Relaxed structures: HfPN3

In HfPN3, one P atom in 6 was replaced by Si, Ge or As. All runs used one cell of 30 atoms, in which the atoms and the lattice relaxed.

HfPN3 (Amm2), relaxed in PBEsol (VASP):
{"group": "Amm2", "cell": {"a": 2.957, "b": 5.483, "c": 8.744}, "sites": [["Hf", "2a", 0, 0, 0.4205], ["N", "2a", 0, 0, 0.1818], ["N", "4e", 0.5, 0.2484, 0.9765], ["P", "2b", 0.5, 0, 0.0728]]}

Si substituting for P in HfPN3 (Amm2), 1 in 6, spin-polarized, relaxed in r2SCAN (VASP):
{"group": "C2", "cell": {"a": 13.134, "b": 8.725, "c": 8.106, "beta": 112.69}, "sites": [["Hf", "4c", 0.0826, 0.8373, 0.4148], ["Hf", "4c", 0.0843, 0.3388, 0.9161], ["Hf", "4c", 0.2486, 0.8363, 0.2487], ["N", "4c", 0.0826, 0.3953, 0.6651], ["N", "4c", 0.0831, 0.5969, 0.4162], ["N", "4c", 0.0835, 0.3922, 0.1677], ["N", "4c", 0.085, 0.894, 0.6682], ["N", "4c", 0.0867, 0.8914, 0.1729], ["N", "4c", 0.089, 0.1024, 0.9105], ["N", "4c", 0.2473, 0.3894, 0.4959], ["N", "4c", 0.248, 0.5963, 0.2519], ["N", "4c", 0.2494, 0.8947, 0.9973], ["P", "2b", 0, 0.4889, 0.5], ["P", "4c", 0.1659, 0.4869, 0.3332], ["P", "4c", 0.1672, 0.9913, 0.8322], ["Si", "2a", 0, 0.9931, 0]]}

Si substituting for P in HfPN3 (Amm2), 1 in 6, spin-polarized, relaxed in PBEsol (VASP):
{"group": "C2", "cell": {"a": 13.117, "b": 8.744, "c": 8.104, "beta": 112.52}, "sites": [["Hf", "4c", 0.0825, 0.8368, 0.4145], ["Hf", "4c", 0.0842, 0.3384, 0.916], ["Hf", "4c", 0.2486, 0.8359, 0.2485], ["N", "4c", 0.083, 0.3952, 0.6658], ["N", "4c", 0.0831, 0.5975, 0.4162], ["N", "4c", 0.0833, 0.392, 0.1672], ["N", "4c", 0.0848, 0.8937, 0.6675], ["N", "4c", 0.0868, 0.8908, 0.1729], ["N", "4c", 0.0888, 0.1029, 0.9106], ["N", "4c", 0.2477, 0.3895, 0.4969], ["N", "4c", 0.248, 0.5969, 0.2519], ["N", "4c", 0.2497, 0.8944, 0.9979], ["P", "2b", 0, 0.4894, 0.5], ["P", "4c", 0.1659, 0.4873, 0.3333], ["P", "4c", 0.1673, 0.9916, 0.8321], ["Si", "2a", 0, 0.9936, 0]]}

Ge substituting for P in HfPN3 (Amm2), 1 in 6, spin-polarized, relaxed in r2SCAN (VASP):
{"group": "C2", "cell": {"a": 13.188, "b": 8.767, "c": 8.141, "beta": 112.72}, "sites": [["Ge", "2a", 0, 0.997, 0], ["Hf", "4c", 0.0847, 0.8354, 0.4191], ["Hf", "4c", 0.0853, 0.3431, 0.9167], ["Hf", "4c", 0.2494, 0.3329, 0.7483], ["N", "4c", 0.0825, 0.3974, 0.6652], ["N", "4c", 0.0826, 0.3927, 0.1669], ["N", "4c", 0.0835, 0.5958, 0.4173], ["N", "4c", 0.0842, 0.8932, 0.6695], ["N", "4c", 0.0915, 0.8907, 0.182], ["N", "4c", 0.0944, 0.1101, 0.9036], ["N", "4c", 0.245, 0.3837, 0.4931], ["N", "4c", 0.2475, 0.5933, 0.2551], ["N", "4c", 0.2484, 0.8961, 0.9979], ["P", "2b", 0, 0.4899, 0.5], ["P", "4c", 0.165, 0.4845, 0.3336], ["P", "4c", 0.1686, 0.9918, 0.8301]]}

Ge substituting for P in HfPN3 (Amm2), 1 in 6, spin-polarized, relaxed in PBEsol (VASP):
{"group": "C2", "cell": {"a": 13.167, "b": 8.793, "c": 8.133, "beta": 112.57}, "sites": [["Ge", "2a", 0, 0.9974, 0], ["Hf", "4c", 0.0845, 0.8349, 0.4188], ["Hf", "4c", 0.0852, 0.3424, 0.9168], ["Hf", "4c", 0.2495, 0.3323, 0.7488], ["N", "4c", 0.0824, 0.3923, 0.1667], ["N", "4c", 0.0829, 0.3973, 0.6659], ["N", "4c", 0.0836, 0.5964, 0.4172], ["N", "4c", 0.0838, 0.893, 0.6688], ["N", "4c", 0.0913, 0.8902, 0.1816], ["N", "4c", 0.0941, 0.1105, 0.9039], ["N", "4c", 0.2455, 0.3841, 0.4941], ["N", "4c", 0.2475, 0.594, 0.255], ["N", "4c", 0.2487, 0.8957, 0.9986], ["P", "2b", 0, 0.4903, 0.5], ["P", "4c", 0.165, 0.4853, 0.3338], ["P", "4c", 0.1686, 0.9919, 0.8301]]}

As substituting for P in HfPN3 (Amm2), 1 in 6, relaxed in r2SCAN (VASP):
{"group": "C2", "cell": {"a": 13.141, "b": 8.757, "c": 8.121, "beta": 112.49}, "sites": [["As", "2a", 0, 0.9941, 0], ["Hf", "4c", 0.0847, 0.3444, 0.9175], ["Hf", "4c", 0.0858, 0.8356, 0.4228], ["Hf", "4c", 0.2473, 0.334, 0.7463], ["N", "4c", 0.0821, 0.3956, 0.6651], ["N", "4c", 0.083, 0.3948, 0.1673], ["N", "4c", 0.0832, 0.8918, 0.6704], ["N", "4c", 0.0842, 0.5966, 0.4184], ["N", "4c", 0.089, 0.8905, 0.1774], ["N", "4c", 0.0902, 0.1072, 0.9082], ["N", "4c", 0.2463, 0.3864, 0.4947], ["N", "4c", 0.2483, 0.8955, 0.9997], ["N", "4c", 0.2497, 0.5945, 0.2542], ["P", "2b", 0, 0.4893, 0.5], ["P", "4c", 0.1657, 0.4864, 0.3341], ["P", "4c", 0.1682, 0.9889, 0.831]]}

As substituting for P in HfPN3 (Amm2), 1 in 6, relaxed in PBEsol (VASP):
{"group": "C2", "cell": {"a": 13.125, "b": 8.783, "c": 8.119, "beta": 112.34}, "sites": [["As", "2a", 0, 0.9945, 0], ["Hf", "4c", 0.0848, 0.3439, 0.9177], ["Hf", "4c", 0.0859, 0.8351, 0.423], ["Hf", "4c", 0.2473, 0.3333, 0.7464], ["N", "4c", 0.0824, 0.3956, 0.6658], ["N", "4c", 0.0828, 0.3945, 0.1669], ["N", "4c", 0.0828, 0.8916, 0.6699], ["N", "4c", 0.0842, 0.5972, 0.4185], ["N", "4c", 0.0893, 0.8903, 0.178], ["N", "4c", 0.0905, 0.1081, 0.9079], ["N", "4c", 0.2466, 0.3861, 0.4953], ["N", "4c", 0.2485, 0.8952, 0.0004], ["N", "4c", 0.2496, 0.595, 0.2544], ["P", "2b", 0, 0.4899, 0.5], ["P", "4c", 0.1656, 0.4869, 0.3343], ["P", "4c", 0.1683, 0.9893, 0.8308]]}
